Relaxed structures: Si2CGe

Biaxial strain was applied to Si2CGe in the (001) plane. Positive strain is tensile. Indices refer to the conventional cell of the ordered crystal (Cm). The atoms and the rest of the lattice relaxed, so that the only stress is the imposed one.

Si2CGe (Cm), relaxed in r2SCAN (VASP):
{"group": "Cm", "cell": {"a": 12.963, "b": 3.453, "c": 8.449, "beta": 106.1}, "sites": [["C", "2a", 0.0172, 0, 0.634], ["C", "2a", 0.0745, 0, 0.2924], ["C", "2a", 0.226, 0.5, 0.5911], ["Ge", "2a", 0.166, 0.5, 0.9807], ["Ge", "2a", 0.3458, 0, 0.3294], ["Ge", "2a", 0.4136, 0, 0.9198], ["Si", "2a", 0.0625, 0.5, 0.1652], ["Si", "2a", 0.1015, 0.5, 0.6936], ["Si", "2a", 0.2089, 0, 0.4636], ["Si", "2a", 0.2804, 0, 0.0474], ["Si", "2a", 0.3888, 0.5, 0.7289], ["Si", "2a", 0.4648, 0.5, 0.4039]]}

Si2CGe (Cm), relaxed in PBEsol (VASP):
{"group": "Cm", "cell": {"a": 12.91, "b": 3.429, "c": 8.465, "beta": 106.2}, "sites": [["C", "2a", 0.0173, 0, 0.633], ["C", "2a", 0.0749, 0, 0.2939], ["C", "2a", 0.2263, 0.5, 0.5928], ["Ge", "2a", 0.1635, 0.5, 0.9795], ["Ge", "2a", 0.3433, 0, 0.3277], ["Ge", "2a", 0.4167, 0, 0.9203], ["Si", "2a", 0.0638, 0.5, 0.1704], ["Si", "2a", 0.1004, 0.5, 0.6916], ["Si", "2a", 0.2088, 0, 0.4668], ["Si", "2a", 0.2816, 0, 0.0454], ["Si", "2a", 0.3886, 0.5, 0.7251], ["Si", "2a", 0.4649, 0.5, 0.4035]]}

Si2CGe (Cm), -1.5% biaxial strain in the (001) plane, relaxed in r2SCAN (VASP):
{"group": "Cm", "cell": {"a": 12.766, "b": 3.401, "c": 8.519, "beta": 106.02}, "sites": [["C", "2a", 0.0167, 0, 0.6328], ["C", "2a", 0.0748, 0, 0.2932], ["C", "2a", 0.2266, 0.5, 0.5923], ["Ge", "2a", 0.164, 0.5, 0.9785], ["Ge", "2a", 0.344, 0, 0.3271], ["Ge", "2a", 0.415, 0, 0.9202], ["Si", "2a", 0.0635, 0.5, 0.1672], ["Si", "2a", 0.1014, 0.5, 0.6931], ["Si", "2a", 0.2094, 0, 0.4649], ["Si", "2a", 0.2813, 0, 0.048], ["Si", "2a", 0.3885, 0.5, 0.7281], ["Si", "2a", 0.4648, 0.5, 0.4046]]}

Si2CGe (Cm), -1.5% biaxial strain in the (001) plane, relaxed in PBEsol (VASP):
{"group": "Cm", "cell": {"a": 12.717, "b": 3.377, "c": 8.555, "beta": 105.97}, "sites": [["C", "2a", 0.0165, 0, 0.6319], ["C", "2a", 0.0754, 0, 0.2951], ["C", "2a", 0.2265, 0.5, 0.5935], ["Ge", "2a", 0.1617, 0.5, 0.9774], ["Ge", "2a", 0.3415, 0, 0.3251], ["Ge", "2a", 0.4183, 0, 0.9204], ["Si", "2a", 0.0648, 0.5, 0.1722], ["Si", "2a", 0.1003, 0.5, 0.6919], ["Si", "2a", 0.2093, 0, 0.4676], ["Si", "2a", 0.2829, 0, 0.0464], ["Si", "2a", 0.3878, 0.5, 0.7237], ["Si", "2a", 0.465, 0.5, 0.4047]]}

Si2CGe (Cm), -0.75% biaxial strain in the (001) plane, relaxed in r2SCAN (VASP):
{"group": "Cm", "cell": {"a": 12.864, "b": 3.427, "c": 8.482, "beta": 106.07}, "sites": [["C", "2a", 0.017, 0, 0.6333], ["C", "2a", 0.0747, 0, 0.2928], ["C", "2a", 0.2264, 0.5, 0.5918], ["Ge", "2a", 0.1649, 0.5, 0.9795], ["Ge", "2a", 0.3449, 0, 0.3281], ["Ge", "2a", 0.4143, 0, 0.9201], ["Si", "2a", 0.063, 0.5, 0.1663], ["Si", "2a", 0.1014, 0.5, 0.6933], ["Si", "2a", 0.2092, 0, 0.4643], ["Si", "2a", 0.2807, 0, 0.0475], ["Si", "2a", 0.3888, 0.5, 0.7287], ["Si", "2a", 0.4647, 0.5, 0.4041]]}

Si2CGe (Cm), -0.75% biaxial strain in the (001) plane, relaxed in PBEsol (VASP):
{"group": "Cm", "cell": {"a": 12.813, "b": 3.403, "c": 8.507, "beta": 106.12}, "sites": [["C", "2a", 0.017, 0, 0.6324], ["C", "2a", 0.0751, 0, 0.2944], ["C", "2a", 0.2265, 0.5, 0.5932], ["Ge", "2a", 0.1626, 0.5, 0.9785], ["Ge", "2a", 0.3424, 0, 0.3265], ["Ge", "2a", 0.4174, 0, 0.9204], ["Si", "2a", 0.0642, 0.5, 0.1712], ["Si", "2a", 0.1004, 0.5, 0.6917], ["Si", "2a", 0.2091, 0, 0.4673], ["Si", "2a", 0.2822, 0, 0.0459], ["Si", "2a", 0.3883, 0.5, 0.7246], ["Si", "2a", 0.4649, 0.5, 0.404]]}

Si2CGe (Cm), +0.75% biaxial strain in the (001) plane, relaxed in r2SCAN (VASP):
{"group": "Cm", "cell": {"a": 13.058, "b": 3.479, "c": 8.419, "beta": 106.17}, "sites": [["C", "2a", 0.0174, 0, 0.6344], ["C", "2a", 0.0743, 0, 0.2922], ["C", "2a", 0.2257, 0.5, 0.5905], ["Ge", "2a", 0.1668, 0.5, 0.9817], ["Ge", "2a", 0.3466, 0, 0.3304], ["Ge", "2a", 0.4131, 0, 0.9196], ["Si", "2a", 0.0621, 0.5, 0.1644], ["Si", "2a", 0.1016, 0.5, 0.6937], ["Si", "2a", 0.2086, 0, 0.4631], ["Si", "2a", 0.28, 0, 0.0471], ["Si", "2a", 0.389, 0.5, 0.7292], ["Si", "2a", 0.4647, 0.5, 0.4036]]}

Si2CGe (Cm), +0.75% biaxial strain in the (001) plane, relaxed in PBEsol (VASP):
{"group": "Cm", "cell": {"a": 13.007, "b": 3.455, "c": 8.425, "beta": 106.26}, "sites": [["C", "2a", 0.0176, 0, 0.6336], ["C", "2a", 0.0747, 0, 0.2934], ["C", "2a", 0.2261, 0.5, 0.5922], ["Ge", "2a", 0.1645, 0.5, 0.9806], ["Ge", "2a", 0.3442, 0, 0.3289], ["Ge", "2a", 0.416, 0, 0.9202], ["Si", "2a", 0.0634, 0.5, 0.1696], ["Si", "2a", 0.1004, 0.5, 0.6917], ["Si", "2a", 0.2085, 0, 0.4663], ["Si", "2a", 0.281, 0, 0.045], ["Si", "2a", 0.3888, 0.5, 0.7256], ["Si", "2a", 0.4649, 0.5, 0.4031]]}

Si2CGe (Cm), +1.5% biaxial strain in the (001) plane, relaxed in r2SCAN (VASP):
{"group": "Cm", "cell": {"a": 13.155, "b": 3.505, "c": 8.389, "beta": 106.22}, "sites": [["C", "2a", 0.0175, 0, 0.635], ["C", "2a", 0.0742, 0, 0.292], ["C", "2a", 0.2253, 0.5, 0.5898], ["Ge", "2a", 0.1677, 0.5, 0.9827], ["Ge", "2a", 0.3473, 0, 0.3314], ["Ge", "2a", 0.4126, 0, 0.9195], ["Si", "2a", 0.0618, 0.5, 0.1637], ["Si", "2a", 0.1017, 0.5, 0.6938], ["Si", "2a", 0.2084, 0, 0.4625], ["Si", "2a", 0.2796, 0, 0.0468], ["Si", "2a", 0.3892, 0.5, 0.7295], ["Si", "2a", 0.4647, 0.5, 0.4033]]}

Si2CGe (Cm), +1.5% biaxial strain in the (001) plane, relaxed in PBEsol (VASP):
{"group": "Cm", "cell": {"a": 13.104, "b": 3.48, "c": 8.388, "beta": 106.31}, "sites": [["C", "2a", 0.0179, 0, 0.6343], ["C", "2a", 0.0745, 0, 0.2929], ["C", "2a", 0.2257, 0.5, 0.5914], ["Ge", "2a", 0.1654, 0.5, 0.9818], ["Ge", "2a", 0.3451, 0, 0.3301], ["Ge", "2a", 0.4153, 0, 0.9199], ["Si", "2a", 0.0629, 0.5, 0.1688], ["Si", "2a", 0.1005, 0.5, 0.6919], ["Si", "2a", 0.2082, 0, 0.4656], ["Si", "2a", 0.2806, 0, 0.0447], ["Si", "2a", 0.3889, 0.5, 0.7258], ["Si", "2a", 0.465, 0.5, 0.4028]]}

Si2CGe (Cm), +1.5% biaxial strain in the (001) plane, other dimensions held, relaxed in r2SCAN (VASP):
{"group": "Cm", "cell": {"a": 13.155, "b": 3.505, "c": 8.459, "beta": 106.35}, "sites": [["C", "2a", 0.0174, 0, 0.6345], ["C", "2a", 0.0741, 0, 0.2922], ["C", "2a", 0.2255, 0.5, 0.5898], ["Ge", "2a", 0.1674, 0.5, 0.9824], ["Ge", "2a", 0.3471, 0, 0.331], ["Ge", "2a", 0.4124, 0, 0.9194], ["Si", "2a", 0.0619, 0.5, 0.1636], ["Si", "2a", 0.1018, 0.5, 0.694], ["Si", "2a", 0.2085, 0, 0.4624], ["Si", "2a", 0.2798, 0, 0.0474], ["Si", "2a", 0.3892, 0.5, 0.7297], ["Si", "2a", 0.4648, 0.5, 0.4037]]}

Si2CGe (Cm), +1.5% biaxial strain in the (001) plane, other dimensions held, relaxed in PBEsol (VASP):
{"group": "Cm", "cell": {"a": 13.104, "b": 3.48, "c": 8.475, "beta": 106.43}, "sites": [["C", "2a", 0.0177, 0, 0.6337], ["C", "2a", 0.0744, 0, 0.2933], ["C", "2a", 0.2258, 0.5, 0.5913], ["Ge", "2a", 0.1651, 0.5, 0.9813], ["Ge", "2a", 0.3449, 0, 0.3295], ["Ge", "2a", 0.415, 0, 0.9198], ["Si", "2a", 0.063, 0.5, 0.1687], ["Si", "2a", 0.1007, 0.5, 0.692], ["Si", "2a", 0.2084, 0, 0.4654], ["Si", "2a", 0.2808, 0, 0.0456], ["Si", "2a", 0.389, 0.5, 0.7261], ["Si", "2a", 0.4651, 0.5, 0.4034]]}
